Relaxed structures: Ga3Se2S

In a sheet of Ga3Se2S, a fraction x of the Ga atoms was replaced by Al. Every composition used one cell of 12 atoms with 6 of these sites, and the atoms and the in-plane lattice relaxed.

A sheet of AlGa2Se2S, relaxed in PBE (GPAW):
12
Lattice="9.904 0.0013 0 -0.7096 3.68 0 0 0 17.9823" pbc="T T F"
Se 2.174 0.419 6.503
Se 8.439 1.627 6.521
S 4.978 2.868 6.738
Al 0.018 0.003 7.589
Ga 2.883 2.464 7.744
Ga 6.322 1.219 7.868
Ga 0.031 0.006 10.118
Ga 2.784 2.445 10.219
Al 6.402 1.234 10.395
S 2.109 0.407 11.254
Se 8.562 1.651 11.434
Se 4.921 2.857 11.482

A sheet of Al2GaSe2S, relaxed in PBE (GPAW):
12
Lattice="9.8603 0.0044 0 -0.7053 3.6577 0 0 0 18.0312" pbc="T T F"
Se 2.186 0.422 6.542
Se 8.408 1.621 6.518
S 4.947 2.851 6.74
Al 0.038 0.007 7.605
Al 6.284 1.212 7.744
Ga 2.852 2.447 7.868
Ga 0.002 0 10.134
Al 6.352 1.225 10.334
Al 2.805 2.438 10.395
S 2.107 0.406 11.286
Se 8.504 1.64 11.45
Se 4.926 2.847 11.541

A sheet of Al5GaSe4S2, relaxed in PBE (GPAW):
12
Lattice="9.8307 -0.0006 0 -0.705 3.6563 0 0 0 18.0557" pbc="T T F"
Se 2.133 0.411 6.533
Se 8.397 1.619 6.541
S 4.94 2.849 6.748
Al 2.862 2.448 7.68
Al 9.113 3.653 7.744
Al 6.301 1.215 7.783
Ga 2.778 2.432 10.205
Al 0.061 0.012 10.336
Al 6.327 1.22 10.374
S 2.112 0.407 11.315
Se 8.473 1.634 11.521
Se 4.88 2.837 11.523
